Relaxed structures: CoNi3B2

The amount of Cu in CoNi3B2 was varied, by putting it in place of one Ni atom (next to 4 B, 3 Co and 8 Ni) in cells of 36, 24 and 12 atoms. In each cell the atoms and the lattice relaxed.

Cu substituting for Ni (next to 4 B, 3 Co and 8 Ni) in CoNi3B2 (Fmm2), 8.33% Cu, spin-polarized, relaxed in PBEsol (VASP):
{"group": "Imm2", "cell": {"a": 6.952, "b": 8.403, "c": 6.969}, "sites": [["B", "8e", 0.2452, 0.1303, 0.7539], ["B", "8e", 0.2492, 0.1246, 0.2523], ["Co", "2a", 0, 0, 0.8287], ["Co", "2b", 0, 0.5, 0.8231], ["Co", "4d", 0, 0.2507, 0.3298], ["Cu", "2b", 0, 0.5, 0.1617], ["Ni", "2a", 0, 0, 0.1659], ["Ni", "4c", 0.169, 0.5, 0.4971], ["Ni", "4c", 0.1691, 0, 0.5025], ["Ni", "4d", 0, 0.2503, 0.6653], ["Ni", "8e", 0.1683, 0.2503, 0.0017]]}

Cu substituting for Ni (next to 4 B, 3 Co and 8 Ni) in CoNi3B2 (Fmm2), 16.7% Cu, spin-polarized, relaxed in PBEsol (VASP):
12
Lattice="4.214 0 0 0 3.4876 -3.4833 0 3.4876 3.4833" pbc="T T T"
Cu 2.107 3.488 -2.352
B 1.013 1.715 -1.712
B 3.201 1.715 -1.712
Co 0 3.488 -1.183
Ni 0 1.174 0.02
Ni 2.107 2.304 -0.009
Ni 2.107 4.671 -0.009
Ni 0 5.801 0.02
Ni 0 3.488 1.149
B 1.013 1.773 1.771
B 3.201 1.773 1.771
Co 2.107 3.488 2.246
